Crystal record: TaMo2SnS8 (P-6m2)

The starting structure is that of MoS2 (P6_3/mmc), with 1/4 of the Mo replaced by Sn and 1/4 of the Mo replaced by Ta in one ordered arrangement.

We optimised the atoms and lattice with plane-wave PBE+D3(BJ) in GPAW, keeping the symmetry. For comparison we relaxed it with LDA (our DFT code).

Computing times, on virtual CPUs of a shared Intel Xeon (Granite Rapids) server
Method | k-points | One run
PBE+D3(BJ) (GPAW) | 11×11×2 | not given
LDA (our DFT code) | 11×11×2 | 68 s on 1 CPU
r2SCAN (our DFT code) | 11×11×2 | 2.1 min on 1 CPU
One run is the wall time to compute the 12-atom cell from scratch, at fixed geometry with those k-points, plus any analysis of its bands, orbitals and charges, which differs between methods.

The density of states is a broadened average over interpolated bands, and can be 20% or more from the value at the Fermi level itself. The formation energy's elemental references include the S8 molecule.

Hexagonal, P-6m2 (No. 187), with a = 3.296 Å, c = 23.874 Å
S 2g (0, 0, 0.0694), 2i (2/3, 1/3, 0.1863), 2i (2/3, 1/3, 0.3135), 2g (0, 0, 0.4343)
Mo 2g (0, 0, 0.2499)
Sn 1e (2/3, 1/3, 0)
Ta 1f (2/3, 1/3, 1/2)

Property | Method and value
Formation energy (eV/atom) | PBE+D3(BJ) gives −0.798, LDA gives −0.838
Volume per atom (Å³) | PBE+D3(BJ) gives 18.72, LDA gives 18.23
Density of states within 0.4 eV of E_F (states/eV per atom) | PBE+D3(BJ) gives 0.22, LDA gives 0.23

It has no band gap in PBE+D3(BJ), and the states at the Fermi level are mainly Ta d and S p.